MgSnP (R-3m)

The starting structure is a calculated one from the Alexandria database (agm002098545).

How was it computed?
r2SCAN: meta-GGA DFT (our DFT code), gave the structure
PBEsol: plane-wave DFT (our DFT code), relaxed for itself
PET-MAD-S 1.6: machine-learned potential, relaxed for itself
MGGAC: meta-GGA DFT (VASP), at the r2SCAN geometry

Computing times, on virtual CPUs of a shared AMD EPYC server
Method | k-points | One run
r2SCAN (our DFT code) | 10×10×10 | 66 s on 1 CPU
r2SCAN (GPAW) | 10×10×10 | not given
PBEsol (our DFT code) | 10×10×10 | 36 s on 1 CPU
MGGAC (VASP) | 10×10×10 | not given
r2SCAN+SOC (our DFT code) | 10×10×10 | 78 s on 2 CPUs
HSE06 (our DFT code) | 10×10×10 | 31 s on 16 CPUs
PET-MAD-S 1.6 | n/a | under 1 s on 1 CPU
One run is the wall time to compute the 6-atom cell from scratch, at fixed geometry with those k-points, plus any analysis of its bands, orbitals and charges, which differs between methods.

The formation energy's elemental references include orthorhombic P. MGGAC is a meta-GGA whose exchange comes from a model hole and depends on the kinetic energy density alone. The density of states is a broadened average over interpolated bands, and can be 20% or more from the value at the Fermi level itself.

Where are the atoms?
The crystal is trigonal (R-3m). Its primitive cell in POSCAR format:
MgSnP
1.0
3.8666 -2.2324 -0.0098
3.8666 2.2324 -0.0098
-2.5546 0 9.1711
Mg P Sn
2 2 2
Direct
0.1252 0.1252 0.3757
0.8748 0.8748 0.6243
0.223 0.223 0.669
0.777 0.777 0.331
0.3144 0.3144 0.9431
0.6856 0.6856 0.0569

What does the calculation predict?
Property | r2SCAN | PBEsol | PET-MAD-S 1.6 | MGGAC
Band gap (eV) | 0.00 | 0.00 | n/a | 0.75
Formation energy (eV/atom) | −0.385 | −0.287 | −0.399 | n/a
Volume per atom (Å³) | 26.37 | 26.15 | 26.38 | n/a
Bulk modulus (GPa) | n/a | n/a | 53 | n/a
Density of states at E_F (states/eV per atom) | 0.01 | 0.04 | n/a | n/a
Highest phonon at Γ (cm⁻¹) | n/a | 350 | 361 | n/a

It has no band gap in r2SCAN.

What is known of its stability?
At 0 K, PBEsol finds a vibration that is very soft or unstable.